Relaxed structures: NiSeS

In NiSeS, one Ni atom in 8 was replaced by Co or Pd. All runs used one cell of 24 atoms, in which the atoms and the lattice relaxed.

NiSeS (P213), relaxed in PBEsol:
{"group": "P2_13", "cell": {"a": 5.67}, "sites": [["Ni", "4a", 0.0116, 0.0116, 0.0116], ["S", "4a", 0.1169, 0.8831, 0.3831], ["Se", "4a", 0.1222, 0.6222, 0.8778]]}

NiSeS (P213), relaxed in r2SCAN+rVV10:
{"group": "P2_13", "cell": {"a": 5.738}, "sites": [["Ni", "4a", 0.0104, 0.0104, 0.0104], ["S", "4a", 0.112, 0.888, 0.388], ["Se", "4a", 0.1163, 0.6163, 0.8837]]}

Co substituting for Ni in NiSeS (P213), 1 in 8, relaxed in r2SCAN:
{"group": "R3", "cell": {"a": 8.122, "c": 19.95}, "sites": [["Co", "3a", 0, 0, 0.0042], ["Ni", "3a", 0, 0, 0.5052], ["Ni", "9b", 0.0067, 0.4926, 0.9987], ["Ni", "9b", 0.0076, 0.4938, 0.4982], ["S", "3a", 0, 0, 0.3059], ["S", "3a", 0, 0, 0.8053], ["S", "9b", 0.0154, 0.259, 0.5645], ["S", "9b", 0.0192, 0.2535, 0.0637], ["Se", "3a", 0, 0, 0.1927], ["Se", "3a", 0, 0, 0.6918], ["Se", "9b", 0.0867, 0.6762, 0.1029], ["Se", "9b", 0.0941, 0.6798, 0.6036]]}

Co substituting for Ni in NiSeS (P213), 1 in 8, relaxed in PBEsol:
{"group": "R3", "cell": {"a": 7.996, "c": 19.619}, "sites": [["Co", "3a", 0, 0, 0.0049], ["Ni", "3a", 0, 0, 0.5058], ["Ni", "9b", 0.0078, 0.4917, 0.9985], ["Ni", "9b", 0.0083, 0.4927, 0.498], ["S", "3a", 0, 0, 0.3081], ["S", "3a", 0, 0, 0.8079], ["S", "9b", 0.0084, 0.255, 0.5636], ["S", "9b", 0.0117, 0.2498, 0.0629], ["Se", "3a", 0, 0, 0.1896], ["Se", "3a", 0, 0, 0.6888], ["Se", "9b", 0.0831, 0.668, 0.104], ["Se", "9b", 0.09, 0.6716, 0.6046]]}

Co substituting for Ni in NiSeS (P213), 1 in 8, relaxed in r2SCAN+rVV10:
{"group": "R3", "cell": {"a": 8.085, "c": 19.853}, "sites": [["Co", "3a", 0, 0, 0.0043], ["Ni", "3a", 0, 0, 0.5053], ["Ni", "9b", 0.0068, 0.4925, 0.9987], ["Ni", "9b", 0.0078, 0.4938, 0.4982], ["S", "3a", 0, 0, 0.3061], ["S", "3a", 0, 0, 0.8056], ["S", "9b", 0.0147, 0.2585, 0.5644], ["S", "9b", 0.0181, 0.2531, 0.0636], ["Se", "3a", 0, 0, 0.1924], ["Se", "3a", 0, 0, 0.6914], ["Se", "9b", 0.0864, 0.6754, 0.103], ["Se", "9b", 0.0935, 0.6788, 0.6038]]}

Pd substituting for Ni in NiSeS (P213), 1 in 8, relaxed in r2SCAN:
{"group": "R3", "cell": {"a": 8.221, "c": 20.072}, "sites": [["Ni", "3a", 0, 0, 0.5052], ["Ni", "9b", 0.0067, 0.4935, 0.9983], ["Ni", "9b", 0.0071, 0.4932, 0.4981], ["Pd", "3a", 0, 0, 0.0046], ["S", "3a", 0, 0, 0.3047], ["S", "3a", 0, 0, 0.8059], ["S", "9b", 0.0179, 0.2702, 0.0673], ["S", "9b", 0.0195, 0.2587, 0.5651], ["Se", "3a", 0, 0, 0.1918], ["Se", "3a", 0, 0, 0.693], ["Se", "9b", 0.081, 0.679, 0.6002], ["Se", "9b", 0.0921, 0.6809, 0.1025]]}

Pd substituting for Ni in NiSeS (P213), 1 in 8, relaxed in PBEsol:
{"group": "R3", "cell": {"a": 8.084, "c": 19.772}, "sites": [["Ni", "3a", 0, 0, 0.5058], ["Ni", "9b", 0.0077, 0.4928, 0.9981], ["Ni", "9b", 0.0082, 0.4925, 0.498], ["Pd", "3a", 0, 0, 0.0052], ["S", "3a", 0, 0, 0.3073], ["S", "3a", 0, 0, 0.8083], ["S", "9b", 0.0114, 0.2549, 0.5642], ["S", "9b", 0.012, 0.2671, 0.0666], ["Se", "3a", 0, 0, 0.1891], ["Se", "3a", 0, 0, 0.6899], ["Se", "9b", 0.077, 0.6716, 0.601], ["Se", "9b", 0.0871, 0.6719, 0.1036]]}

Pd substituting for Ni in NiSeS (P213), 1 in 8, relaxed in r2SCAN+rVV10:
{"group": "R3", "cell": {"a": 8.181, "c": 19.978}, "sites": [["Ni", "3a", 0, 0, 0.5052], ["Ni", "9b", 0.0068, 0.4935, 0.9983], ["Ni", "9b", 0.0072, 0.4932, 0.4981], ["Pd", "3a", 0, 0, 0.0047], ["S", "3a", 0, 0, 0.3051], ["S", "3a", 0, 0, 0.8063], ["S", "9b", 0.0171, 0.2698, 0.0672], ["S", "9b", 0.0184, 0.2582, 0.565], ["Se", "3a", 0, 0, 0.1914], ["Se", "3a", 0, 0, 0.6926], ["Se", "9b", 0.0804, 0.6779, 0.6003], ["Se", "9b", 0.0913, 0.6796, 0.1026]]}
